Relaxed structures: MgZnIn4O8

The amount of Cd in MgZnIn4O8 was varied, by putting it in place of one In atom (4-fold site) in cells of 28 and 14 atoms. In each cell the atoms and the lattice relaxed.

MgZnIn4O8 (R3m), relaxed in PBEsol (Quantum ESPRESSO):
{"group": "R3m", "cell": {"a": 6.334, "c": 15.161}, "sites": [["In", "3a", 0, 0, 0.1199], ["In", "9b", 0.1689, 0.3378, 0.3324], ["Mg", "3a", 0, 0, 0.5016], ["O", "3a", 0, 0, 0.2569], ["O", "3a", 0, 0, 0.746], ["O", "9b", 0.019, 0.5095, 0.2508], ["O", "9b", 0.1813, 0.3625, 0.0823], ["Zn", "3a", 0, 0, 0.879]]}

MgZnIn4O8 (R3m), relaxed in B3LYP (VASP):
{"group": "R3m", "cell": {"a": 6.405, "c": 15.351}, "sites": [["In", "3a", 0, 0, 0.121], ["In", "9b", 0.1689, 0.3377, 0.3325], ["Mg", "3a", 0, 0, 0.5015], ["O", "3a", 0, 0, 0.2575], ["O", "3a", 0, 0, 0.745], ["O", "9b", 0.021, 0.5105, 0.2511], ["O", "9b", 0.181, 0.3619, 0.0821], ["Zn", "3a", 0, 0, 0.878]]}

Cd substituting for In (4-fold site) in MgZnIn4O8 (R3m), 12.5% Cd, spin-polarized, relaxed in r2SCAN (our DFT code):
28
Lattice="-3.1801 5.5081 0 3.1801 5.5081 0 -3.1801 1.836 -10.1632" pbc="T T T"
In -4.759 4.597 -10.15
In -1.602 4.597 -10.15
In -3.18 7.331 -10.15
O -3.18 9.18 -8.971
O -3.18 3.782 -8.903
O -4.675 6.371 -8.903
O -1.686 6.371 -8.903
Zn 0 7.344 -8.32
Mg -3.18 5.508 -7.638
In -3.18 9.18 -6.905
O -1.727 4.669 -6.353
O -3.18 7.186 -6.353
O -1.453 10.177 -6.353
O 0 7.344 -6.288
In -1.576 6.434 -5.071
In 1.576 6.434 -5.071
In 0 9.164 -5.071
O -3.18 5.508 -4.011
O -1.678 2.703 -3.83
O 0 5.61 -3.83
O -1.502 8.211 -3.83
Zn 0 3.672 -3.217
Mg 0 7.344 -2.546
Cd -3.18 5.508 -1.835
O 0 3.672 -1.196
O -1.394 6.539 -1.227
O 1.394 6.539 -1.227
O 0 8.954 -1.227

Cd substituting for In (4-fold site) in MgZnIn4O8 (R3m), 12.5% Cd, spin-polarized, relaxed in PBEsol (Quantum ESPRESSO):
28
Lattice="-3.1745 5.4984 0 3.1745 5.4984 0 -3.1745 1.8328 -10.1423" pbc="T T T"
In -4.75 4.589 -10.13
In -1.599 4.589 -10.13
In -3.175 7.318 -10.13
O -3.175 3.775 -8.883
O -4.667 6.36 -8.883
O -1.682 6.36 -8.883
O -3.175 9.164 -8.949
Zn 0 7.331 -8.315
Mg -3.175 5.498 -7.626
In -3.175 9.164 -6.887
O -1.723 4.66 -6.339
O -3.175 7.174 -6.339
O 0 7.331 -6.278
O -1.451 10.159 -6.339
In -1.573 6.423 -5.061
In 1.573 6.423 -5.061
In 0 9.148 -5.061
O -3.175 5.498 -4
O -1.675 2.699 -3.822
O 0 5.599 -3.822
O -1.5 8.197 -3.822
Zn 0 3.666 -3.217
Mg 0 7.331 -2.542
Cd -3.175 5.498 -1.821
O 0 3.666 -1.197
O -1.393 6.527 -1.224
O 1.393 6.527 -1.224
O 0 8.939 -1.224

Cd substituting for In (4-fold site) in MgZnIn4O8 (R3m), 12.5% Cd, spin-polarized, relaxed in HSE06 (our DFT code):
28
Lattice="-3.1811 5.5099 0 3.1811 5.5099 0 -3.1811 1.8366 -10.1697" pbc="T T T"
In -4.757 4.6 -10.141
In -1.606 4.6 -10.141
In -3.181 7.329 -10.141
O -3.181 9.183 -8.974
O -3.181 3.787 -8.928
O -4.673 6.371 -8.928
O -1.689 6.371 -8.928
Zn 0 7.346 -8.298
Mg -3.181 5.51 -7.629
In -3.181 9.183 -6.901
O -1.724 4.668 -6.359
O -3.181 7.193 -6.359
O -1.458 10.178 -6.359
O 0 7.346 -6.285
In -1.575 6.437 -5.072
In 1.575 6.437 -5.072
In 0 9.166 -5.072
O -3.181 5.51 -4.026
O -1.686 2.7 -3.838
O 0 5.62 -3.838
O -1.495 8.21 -3.838
Zn 0 3.673 -3.229
Mg 0 7.346 -2.573
Cd -3.181 5.51 -1.866
O 0 3.673 -1.18
O -1.384 6.547 -1.217
O 1.384 6.547 -1.217
O 0 8.945 -1.217

Cd substituting for In (4-fold site) in MgZnIn4O8 (R3m), 12.5% Cd, spin-polarized, relaxed in B3LYP (VASP):
28
Lattice="-3.2106 5.5609 0 3.2106 5.5609 0 -3.2106 1.8536 -10.2936" pbc="T T T"
In -4.805 4.64 -10.271
In -1.616 4.64 -10.271
In -3.211 7.402 -10.271
O -3.211 9.268 -9.087
O -3.211 3.829 -9.025
O -4.71 6.427 -9.025
O -1.711 6.427 -9.025
Zn 0 7.414 -8.401
Mg -3.211 5.561 -7.726
In -3.211 9.268 -6.998
O -1.741 4.712 -6.437
O -3.211 7.258 -6.437
O 0 7.414 -6.357
O -1.47 10.273 -6.437
In -1.59 6.496 -5.136
In 1.59 6.496 -5.136
In 0 9.251 -5.136
O -3.211 5.561 -4.082
O -1.705 2.723 -3.88
O 0 5.676 -3.88
O -1.505 8.283 -3.88
Zn 0 3.707 -3.265
Mg 0 7.414 -2.589
Cd -3.211 5.561 -1.896
O 0 3.707 -1.196
O -1.403 6.604 -1.235
O 1.403 6.604 -1.235
O 0 9.035 -1.235

Cd substituting for In (4-fold site) in MgZnIn4O8 (R3m), 25% Cd, spin-polarized, relaxed in r2SCAN (our DFT code):
14
Lattice="3.1939 -1.844 -5.0721 -3.1939 -1.844 -5.0721 0 3.688 -5.0721" pbc="T T T"
Zn 0 0 -13.368
O 0 0 -11.34
In -1.591 -0.919 -10.134
In 1.591 -0.919 -10.134
In 0 1.837 -10.134
O 0 -1.737 -8.895
O -1.504 0.868 -8.895
O 1.504 0.868 -8.895
Mg 0 0 -7.617
O -1.402 -0.809 -6.318
O 1.402 -0.809 -6.318
O 0 1.619 -6.318
O 0 0 -3.959
Cd 0 0 -1.797

Cd substituting for In (4-fold site) in MgZnIn4O8 (R3m), 25% Cd, spin-polarized, relaxed in PBEsol (Quantum ESPRESSO):
14
Lattice="3.1889 -1.8411 -5.0584 -3.1889 -1.8411 -5.0584 0 3.6822 -5.0584" pbc="T T T"
Zn 0 0 -13.342
O 0 0 -11.312
In -1.588 -0.917 -10.107
In 1.588 -0.917 -10.107
In 0 1.834 -10.107
O 0 -1.735 -8.87
O -1.502 0.867 -8.87
O 1.502 0.867 -8.87
Mg 0 0 -7.6
O -1.401 -0.809 -6.3
O 1.401 -0.809 -6.3
O 0 1.618 -6.3
O 0 0 -3.945
Cd 0 0 -1.784

Cd substituting for In (4-fold site) in MgZnIn4O8 (R3m), 25% Cd, spin-polarized, relaxed in B3LYP (VASP):
14
Lattice="3.2239 -1.8613 -5.1437 -3.2239 -1.8613 -5.1437 0 3.7226 -5.1437" pbc="T T T"
Zn 0 0 -13.54
O 0 0 -11.482
In -1.606 -0.927 -10.271
In 1.606 -0.927 -10.271
In 0 1.854 -10.271
O 0 -1.742 -9.022
O -1.509 0.871 -9.022
O 1.509 0.871 -9.022
Mg 0 0 -7.722
O -1.413 -0.816 -6.407
O 1.413 -0.816 -6.407
O 0 1.631 -6.407
O 0 0 -4.035
Cd 0 0 -1.853
